Relaxed structures: TlIn4I5

One point defect at a time was put into TlIn4I5: In vacancy (site 2 of 2); I vacancy (site 1 of 3); Cu interstitial. The perfect cell has 30 atoms. Its lattice was held, and the atoms relaxed.

TlIn4I5 (Immm), relaxed in r2SCAN:
{"group": "Immm", "cell": {"a": 4.944, "b": 6.99, "c": 24.718}, "sites": [["I", "2d", 0, 0.5, 0], ["I", "4j", 0, 0.5, 0.1996], ["I", "4j", 0, 0.5, 0.3986], ["In", "4i", 0, 0, 0.2008], ["In", "4i", 0, 0, 0.4], ["Tl", "2a", 0, 0, 0]]}

A neutral In vacancy (site 2 of 2) in TlIn4I5 (Immm), 30-atom cell, relaxed in r2SCAN:
29
Lattice="4.9438 6.9898 0 9.8877 -6.9898 0 -2.4719 -3.4949 -12.3589" pbc="T T T"
I 7.459 -6.99 -12.316
I 7.372 0.001 -12.316
In 4.944 -6.99 -10.068
I 0 -3.495 -9.933
In 0.04 0.038 -9.918
In 4.904 -0.038 -9.918
I 4.976 -3.548 -9.783
I 9.856 -3.442 -9.783
I 7.376 -6.956 -7.541
I 7.455 -0.034 -7.541
In 2.436 -3.519 -7.352
I 2.472 0 -7.367
In 2.507 3.519 -7.352
In 7.416 -3.495 -7.184
In 9.816 -6.992 -4.978
In 5.015 0.003 -4.978
I 4.864 -3.478 -4.916
I 9.968 -3.511 -4.916
In 9.888 0 -4.924
I 4.944 3.495 -4.78
I 12.333 -0.244 -2.54
I 2.472 0 -2.542
I 7.442 0.244 -2.54
In 12.215 -3.568 -2.441
In 7.56 3.568 -2.441
I 4.944 3.495 -0.1
Tl 5.005 -0.012 -0.022
Tl 9.888 0 -0.047
Tl 14.77 0.012 -0.022

A neutral In vacancy (site 2 of 2) in TlIn4I5 (Immm), 30-atom cell, relaxed in PBEsol:
29
Lattice="4.821 6.8164 0 9.6419 -6.8164 0 -2.4105 -3.4082 -12.0582" pbc="T T T"
I 7.264 -6.812 -11.994
I 7.198 -0.004 -11.994
In 4.821 -6.816 -9.778
I 0 -3.408 -9.68
In 0.047 0.039 -9.663
In 4.774 -0.039 -9.663
I 4.857 -3.449 -9.561
I 9.606 -3.367 -9.561
I 7.192 -6.792 -7.328
I 7.271 -0.024 -7.328
In 2.369 -3.428 -7.182
I 2.41 0 -7.191
In 2.452 3.428 -7.182
In 7.231 -3.408 -7.043
In 9.575 -6.804 -4.863
In 4.888 -0.013 -4.863
I 4.758 -3.398 -4.803
I 9.705 -3.418 -4.803
In 9.642 0 -4.817
I 4.821 3.408 -4.688
I 12.048 -0.159 -2.49
I 2.41 0 -2.493
I 7.236 0.159 -2.49
In 11.939 -3.466 -2.372
In 7.345 3.466 -2.372
Tl 9.642 0 -0.073
I 4.821 3.408 -0.065
Tl 9.587 -6.791 -0.031
Tl 4.876 -0.025 -0.031

A neutral I vacancy (site 1 of 3) in TlIn4I5 (Immm), 30-atom cell, spin-polarized, relaxed in r2SCAN:
{"group": "C2/m", "cell": {"a": 8.561, "b": 24.718, "c": 12.109, "beta": 90.01}, "sites": [["I", "4g", 0, 0.1976, 0], ["I", "4g", 0, 0.4019, 0], ["I", "4i", 0.1554, 0.5, 0.3273], ["I", "8j", 0.1614, 0.1029, 0.3346], ["I", "8j", 0.1793, 0.3062, 0.3226], ["In", "4h", 0, 0.2037, 0.5], ["In", "4h", 0, 0.4006, 0.5], ["In", "8j", 0.1555, 0.0905, 0.8472], ["In", "8j", 0.1618, 0.2982, 0.834], ["Tl", "2c", 0, 0, 0.5], ["Tl", "4i", 0.1979, 0.5, 0.8448]]}

A neutral I vacancy (site 1 of 3) in TlIn4I5 (Immm), 30-atom cell, spin-polarized, relaxed in PBEsol:
{"group": "C2/m", "cell": {"a": 8.349, "b": 24.116, "c": 11.808, "beta": 90.01}, "sites": [["I", "4g", 0, 0.1974, 0], ["I", "4g", 0, 0.4025, 0], ["I", "4i", 0.1523, 0.5, 0.3283], ["I", "8j", 0.1607, 0.1041, 0.336], ["I", "8j", 0.1823, 0.3067, 0.3206], ["In", "4h", 0, 0.2074, 0.5], ["In", "4h", 0, 0.3997, 0.5], ["In", "8j", 0.1551, 0.0909, 0.8455], ["In", "8j", 0.1621, 0.2991, 0.8355], ["Tl", "2c", 0, 0, 0.5], ["Tl", "4i", 0.1952, 0.5, 0.8401]]}

A neutral Cu interstitial in TlIn4I5 (Immm), 30-atom cell, relaxed in r2SCAN:
31
Lattice="4.9438 6.9898 0 9.8877 -6.9898 0 -2.4719 -3.4949 -12.3589" pbc="T T T"
I 9.883 -3.679 -10.149
In 4.957 -6.992 -9.964
In 4.93 -0.019 -9.86
I 0.079 -3.642 -9.766
I 4.877 -3.63 -9.792
In -0.006 -0.158 -9.671
I 7.509 -0.042 -7.514
I 7.355 -7.021 -7.405
In 7.405 -3.558 -7.41
In 12.31 -3.549 -7.425
I 2.429 -0.023 -7.352
In 2.525 -3.557 -7.302
In 4.997 -0.062 -5.057
I 9.826 -3.526 -4.954
I 4.901 3.471 -5.007
In 9.838 -7.044 -4.934
In 9.877 -0.063 -4.949
I 5.037 -3.537 -4.845
In 2.466 3.337 -2.687
I 2.551 -0.147 -2.593
I 7.349 -0.135 -2.566
In 7.402 3.476 -2.499
In 7.428 -3.497 -2.395
I 12.354 -0.184 -2.21
I 4.894 -3.212 0
I 10.12 -3.132 0
Cu 12.395 -1.718 0
Tl 4.952 0.207 0
Tl 0.278 0.307 0
Tl 9.612 0.33 0
I 4.753 3.83 0

A neutral Cu interstitial in TlIn4I5 (Immm), 30-atom cell, relaxed in PBEsol:
31
Lattice="4.821 6.8164 0 9.6419 -6.8164 0 -2.4105 -3.4082 -12.0582" pbc="T T T"
I 9.632 -3.557 -9.88
In 4.839 -6.84 -9.71
In 4.805 -0.035 -9.617
I 0.074 -3.519 -9.533
I 4.756 -3.502 -9.548
In -0.007 -0.146 -9.468
In 12 -3.453 -7.252
I 7.311 -0.037 -7.306
I 7.18 -6.846 -7.227
In 7.235 -3.456 -7.243
I 2.375 -0.028 -7.189
In 2.454 -3.457 -7.122
In 4.864 -0.049 -4.936
I 4.785 3.38 -4.87
In 9.59 -6.861 -4.806
I 4.901 -3.445 -4.752
I 9.591 -3.438 -4.831
In 9.646 -0.048 -4.815
In 2.404 3.262 -2.59
I 2.485 -0.111 -2.525
I 7.167 -0.094 -2.51
In 7.216 3.373 -2.441
In 7.25 -3.432 -2.348
I 12.043 -0.149 -2.178
I 4.786 -3.169 0
I 9.818 -3.088 0
Cu 12.087 -1.701 0
Tl 4.826 0.177 0
Tl 0.263 0.277 0
Tl 9.372 0.3 0
I 4.681 3.693 0
